Relaxed structures: Ca3Cu2Ga9

One point defect at a time was put into Ca3Cu2Ga9: Ga vacancy (8-fold site); Ga vacancy (6-fold site). The perfect cell has 28 atoms. Its lattice was held, and the atoms relaxed.

Ca3Cu2Ga9 (C2/m), relaxed in r2SCAN:
{"group": "C2/m", "cell": {"a": 13.194, "b": 9.538, "c": 4.261, "beta": 108.84}, "sites": [["Ca", "2a", 0, 0, 0], ["Ca", "4i", 0.1961, 0.5, 0.6959], ["Cu", "4h", 0, 0.3058, 0.5], ["Ga", "2b", 0, 0.5, 0], ["Ga", "8j", 0.1382, 0.2817, 0.1379], ["Ga", "8j", 0.1555, 0.1349, 0.6551]]}

Ca3Cu2Ga9 (C2/m), relaxed in PBEsol:
{"group": "C2/m", "cell": {"a": 13.059, "b": 9.501, "c": 4.239, "beta": 108.94}, "sites": [["Ca", "2a", 0, 0, 0], ["Ca", "4i", 0.1962, 0.5, 0.6964], ["Cu", "4h", 0, 0.3056, 0.5], ["Ga", "2b", 0, 0.5, 0], ["Ga", "8j", 0.1373, 0.282, 0.1374], ["Ga", "8j", 0.1555, 0.1345, 0.6557]]}

Ca3Cu2Ga9 (C2/m), relaxed in r2SCAN+D3(BJ):
{"group": "C2/m", "cell": {"a": 13.093, "b": 9.458, "c": 4.234, "beta": 108.87}, "sites": [["Ca", "2a", 0, 0, 0], ["Ca", "4i", 0.1972, 0.5, 0.6973], ["Cu", "4h", 0, 0.3085, 0.5], ["Ga", "2b", 0, 0.5, 0], ["Ga", "8j", 0.1384, 0.282, 0.1387], ["Ga", "8j", 0.155, 0.135, 0.6554]]}

A neutral Ga vacancy (8-fold site) in Ca3Cu2Ga9 (C2/m), 28-atom cell, relaxed in r2SCAN:
{"group": "C2/m", "cell": {"a": 13.194, "b": 9.538, "c": 8.522, "beta": 108.84}, "sites": [["Ca", "2a", 0, 0, 0], ["Ca", "2c", 0, 0, 0.5], ["Ca", "4i", 0.1885, 0.5, 0.843], ["Ca", "4i", 0.1894, 0.5, 0.3451], ["Cu", "8j", 0.0005, 0.2855, 0.2418], ["Ga", "2b", 0, 0.5, 0], ["Ga", "8j", 0.1198, 0.2856, 0.559], ["Ga", "8j", 0.1347, 0.2775, 0.0679], ["Ga", "8j", 0.162, 0.1341, 0.8276], ["Ga", "8j", 0.1661, 0.1346, 0.3364]]}

A neutral Ga vacancy (8-fold site) in Ca3Cu2Ga9 (C2/m), 28-atom cell, relaxed in PBEsol:
{"group": "C2/m", "cell": {"a": 13.059, "b": 9.501, "c": 8.479, "beta": 108.94}, "sites": [["Ca", "2a", 0, 0, 0], ["Ca", "2c", 0, 0, 0.5], ["Ca", "4i", 0.1899, 0.5, 0.3438], ["Ca", "4i", 0.19, 0.5, 0.8454], ["Cu", "8j", 0.0006, 0.2876, 0.2412], ["Ga", "2b", 0, 0.5, 0], ["Ga", "8j", 0.1174, 0.2909, 0.558], ["Ga", "8j", 0.1342, 0.2771, 0.0677], ["Ga", "8j", 0.1617, 0.1347, 0.826], ["Ga", "8j", 0.1666, 0.1353, 0.3381]]}

A neutral Ga vacancy (8-fold site) in Ca3Cu2Ga9 (C2/m), 28-atom cell, relaxed in r2SCAN+D3(BJ):
{"group": "C2/m", "cell": {"a": 13.093, "b": 9.458, "c": 8.468, "beta": 108.87}, "sites": [["Ca", "2a", 0, 0, 0], ["Ca", "2c", 0, 0, 0.5], ["Ca", "4i", 0.1899, 0.5, 0.8442], ["Ca", "4i", 0.1906, 0.5, 0.3452], ["Cu", "8j", 0.0005, 0.2887, 0.2415], ["Ga", "2b", 0, 0.5, 0], ["Ga", "8j", 0.1192, 0.2877, 0.5587], ["Ga", "8j", 0.1351, 0.2775, 0.0682], ["Ga", "8j", 0.1613, 0.1344, 0.8268], ["Ga", "8j", 0.1658, 0.1351, 0.3368]]}

A neutral Ga vacancy (6-fold site) in Ca3Cu2Ga9 (C2/m), 28-atom cell, relaxed in r2SCAN:
27
Lattice="2.1305 4.7691 -6.2436 2.1305 -4.7691 -6.2436 -8.5219 0 0" pbc="T T T"
Ca -4.193 0.017 -12.455
Ga 2.129 -1.256 -10.588
Ga -2.024 1.406 -10.555
Ga 2.02 1.395 -10.579
Ga -2.128 -1.264 -10.504
Ca -4.272 0.022 -8.719
Ca 0.014 0.034 -8.721
Ga 2.129 -2.084 -7.994
Ga -2.103 2.097 -7.995
Ga 2.106 2.102 -8.011
Ga -2.124 -2.064 -7.922
Ga -0.006 3.488 -7.861
Cu -4.324 -1.877 -6.304
Cu 0.075 -1.834 -6.299
Ga -2.145 0.022 -6.315
Ga 2.134 0.003 -6.269
Ca -2.183 -4.699 -6.217
Cu -4.284 1.891 -6.231
Cu 0.006 1.723 -6.138
Ga -6.394 -2.136 -4.528
Ga -6.387 2.05 -4.527
Ga -2.134 2.039 -4.52
Ca -4.202 -0.115 -3.816
Ca -0.069 -0.132 -3.792
Ga -6.389 -1.295 -1.974
Ga -6.386 1.281 -2.006
Ga -2.128 1.262 -1.939

A neutral Ga vacancy (6-fold site) in Ca3Cu2Ga9 (C2/m), 28-atom cell, relaxed in PBEsol:
27
Lattice="2.1197 4.7503 -6.1759 2.1197 -4.7503 -6.1759 -8.4787 0 0" pbc="T T T"
Ga 2.117 -1.235 -10.505
Ga 1.967 1.42 -10.475
Ga -2.115 -1.238 -10.417
Ga -1.971 1.436 -10.435
Ca -4.25 0.028 -8.646
Ca 0.014 0.022 -8.634
Ga -2.116 -2.067 -7.88
Ga 2.12 -2.067 -7.922
Ga 2.097 2.076 -7.891
Ga -2.099 2.054 -7.85
Ga -0.01 3.463 -7.784
Ca -2.177 -4.678 -6.162
Cu -4.283 -1.828 -6.238
Cu 0.06 -1.781 -6.233
Ga -2.137 -0.069 -6.194
Ga -6.343 -0.013 -6.193
Cu -4.253 1.861 -6.164
Ca -6.291 -4.716 -6.149
Cu -0.001 1.678 -6.081
Ga -6.361 -2.127 -4.486
Ga -2.123 2.03 -4.492
Ga -6.356 2.051 -4.491
Ca -4.189 -0.1 -3.751
Ca -0.062 -0.12 -3.724
Ga -6.36 1.274 -1.974
Ga -6.354 -1.299 -1.945
Ga -2.114 1.261 -1.908

A neutral Ga vacancy (6-fold site) in Ca3Cu2Ga9 (C2/m), 28-atom cell, relaxed in r2SCAN+D3(BJ):
27
Lattice="2.117 4.7291 -6.1946 2.117 -4.7291 -6.1946 -8.4679 0 0" pbc="T T T"
Ga 2.114 -1.241 -10.521
Ga -2.001 1.405 -10.471
Ga 1.998 1.392 -10.502
Ga -2.113 -1.249 -10.433
Ca -4.245 0.023 -8.667
Ca 0.014 0.031 -8.663
Ga -2.111 -2.053 -7.88
Ga 2.116 -2.064 -7.938
Ga -2.09 2.071 -7.918
Ga 2.092 2.081 -7.943
Ga -0.007 3.456 -7.791
Cu -4.278 -1.83 -6.252
Ga -2.135 -0.009 -6.252
Ca -6.281 -4.705 -6.163
Ca -2.172 -4.652 -6.17
Cu 0.055 -1.783 -6.247
Ga -6.34 -0.002 -6.219
Cu -4.253 1.849 -6.183
Cu 0.004 1.676 -6.094
Ga -6.353 -2.115 -4.492
Ga -6.347 2.034 -4.491
Ga -2.12 2.019 -4.489
Ca -4.175 -0.112 -3.77
Ca -0.069 -0.13 -3.745
Ga -6.347 -1.287 -1.952
Ga -6.348 1.27 -1.984
Ga -2.113 1.254 -1.916
